MoVTi2Se8 (P2/m)

This crystal was modelled from MoVSn2Se8 (P2/m; itself made from SnSe2 by substitution) by replacing Sn by Ti.

We optimised the atoms and lattice with plane-wave rev-vdW-DF2 in VASP, keeping the symmetry. We then ran r2SCAN (VASP) on the result.

Computing times, on virtual CPUs of a shared server
Method | k-points | One run
rev-vdW-DF2 (VASP) | 5×9×3 | 3.6 min on 12 CPUs
r2SCAN (VASP) | 5×9×3 | 11 min on 6 CPUs
One run is the wall time to compute the 12-atom cell from scratch, at fixed geometry with those k-points, plus any analysis of its bands, orbitals and charges, which differs between methods.

The cell's proportions changed by 24% as it relaxed. A machine-learned potential finds that this structure, once disturbed, distorts and gains at least 16 meV per atom. The density of states is a broadened average over interpolated bands, and can be 20% or more from the value at the Fermi level itself. The spins were started parallel, and another order may lie lower.

Property | rev-vdW-DF2 | r2SCAN
Formation energy (eV/atom) | −0.850 | n/a
Spin moment per atom (μB) | 0.05 | 0.21
Volume per atom (Å³) | 20.58 | n/a
Density of states within 0.4 eV of E_F (states/eV per atom) | 0.59 | 0.43

It has no band gap in rev-vdW-DF2, and the states at the Fermi level are mainly V d, Mo d, Ti d and Se p.

The crystal is monoclinic (P2/m). Its primitive cell in extended XYZ format, in Å:
12
Lattice="5.9085 0 0.0006 0 3.4147 0 -0.0169 0 12.2396" pbc="T T T"
V 2.946 1.707 6.12
Se 1.994 0 4.56
Se 0.971 1.707 1.621
Se 1.946 0 10.61
Se 1.001 1.707 7.697
Se 4.89 1.707 4.543
Se 3.945 0 1.63
Se 4.921 1.707 10.62
Se 3.897 0 7.68
Mo 2.954 1.707 0
Ti 0 0 0
Ti -0.008 0 6.12